Relaxed structures: TaS2

In a sheet of TaS2, a fraction x of the S atoms was replaced by Te. Every composition used one cell of 12 atoms with 8 of these sites, and the atoms and the in-plane lattice relaxed.

A sheet of Ta2TeS3, relaxed in PBEsol (Quantum ESPRESSO):
12
Lattice="-3.3723 5.8114 0 -3.3467 -5.7966 0 0 0 16.252" pbc="T T F"
Te -5.04 -0.955 6.114
S -3.347 -3.856 6.593
S -1.681 -0.97 6.593
S -3.367 1.944 6.667
Ta -5.016 -2.901 8.126
Ta -1.684 -2.892 8.122
Ta -3.343 -0.002 8.126
Ta -0.011 0.006 8.13
S -5.04 -0.954 9.585
S -3.355 -3.868 9.659
S -1.674 -0.957 9.659
Te -3.367 1.944 10.138

A sheet of Ta4Te5S3, relaxed in PBEsol (Quantum ESPRESSO):
12
Lattice="-3.4741 6.0809 0 -3.4741 -6.0809 0 0 0 16.4279" pbc="T T F"
Te -3.467 -4.065 6.258
Te -3.481 2.016 6.258
Te -5.211 -1.026 6.501
S -1.737 -1.022 6.828
Ta -1.737 -3.02 8.246
Ta -3.353 0.085 8.257
Ta -0.121 0.085 8.257
Ta -1.737 2.878 8.281
S -3.436 -4.024 9.677
S -3.512 2.057 9.677
Te -5.211 -1.028 10.076
Te -1.737 -1.043 10.251

A sheet of Ta2Te3S, relaxed in PBEsol (Quantum ESPRESSO):
12
Lattice="-3.5393 6.1302 0 -3.5734 -6.1499 0 0 0 16.4866" pbc="T T F"
Te -3.556 2.033 6.249
Te -3.553 -4.095 6.442
Te -5.323 -1.03 6.442
S -1.804 -1.042 6.812
Ta -0.117 -0.068 8.225
Ta -3.439 0.058 8.243
Ta -5.209 3.123 8.243
Ta -1.887 2.997 8.262
S -3.574 2.024 9.675
Te -3.553 -4.095 10.045
Te -5.323 -1.03 10.045
Te -1.787 -1.032 10.238

A sheet of TaTe2, relaxed in PBEsol (Quantum ESPRESSO):
12
Lattice="-3.6458 6.3147 0 -3.6458 -6.3147 0 0 0 16.6039" pbc="T T F"
Te -3.646 -4.21 6.476
Te -5.469 -1.052 6.476
Te -1.823 -1.052 6.476
Te -3.646 2.105 6.476
Ta -1.823 -3.157 8.302
Ta -3.646 0 8.302
Ta 0 0 8.302
Ta -1.823 3.157 8.302
Te -3.646 -4.21 10.128
Te -5.469 -1.052 10.128
Te -1.823 -1.052 10.128
Te -3.646 2.105 10.128
